Tetragonal Ba4Cd from first principles

Ba4Cd was built from Sr4Zn (I4/m) by replacing Sr by Ba, then replacing Zn by Cd.

The geometry is from r2SCAN (our DFT code, 500 eV cutoff) under symmetry constraints. Values from PBEsol (our DFT code) and the machine-learned potential PET-OMat-S follow a separate relaxation.

Computing times, on virtual CPUs of a shared Intel Xeon server
Method | k-points | One run
r2SCAN (our DFT code) | 9×9×9 | 4.4 min on 2 CPUs
PBEsol (our DFT code) | 9×9×9 | 2.3 min on 2 CPUs
PET-OMat-S | n/a | under 1 s on 1 CPU
One run is the wall time to compute the 5-atom cell from scratch, at fixed geometry with those k-points, plus any analysis of its bands, orbitals and charges, which differs between methods.

The density of states is a broadened average over interpolated bands, and can be 20% or more from the value at the Fermi level itself.

Formation energy (eV/atom): r2SCAN gives −0.146, PBEsol gives −0.127, PET-OMat-S gives −0.133
Volume per atom (Å³): r2SCAN gives 53.80, PBEsol gives 48.75, PET-OMat-S gives 53.48
Bulk modulus (GPa): PET-OMat-S gives 11
Density of states at E_F (states/eV per atom): r2SCAN gives 1.17, PBEsol gives 1.30
Highest phonon at Γ (cm⁻¹): r2SCAN gives 86, PBEsol gives 88, PET-OMat-S gives 80

It has no band gap in r2SCAN. Local-orbital PBEsol in the program SIESTA disagrees on the volume per atom, giving 43.77 Å³.

At 0 K, r2SCAN finds no imaginary vibration at the zone centre.

The crystal is tetragonal (I4/m). Its primitive cell in POSCAR format:
Ba4Cd
1.0
0 0 -4.3334
5.5711 -5.5711 -2.1667
-5.5711 -5.5711 2.1667
Cd Ba
1 4
Direct
0 0 0
0.5627 0.19 0.3154
0.4373 0.81 0.6846
0.7527 0.6846 0.19
0.2473 0.3154 0.81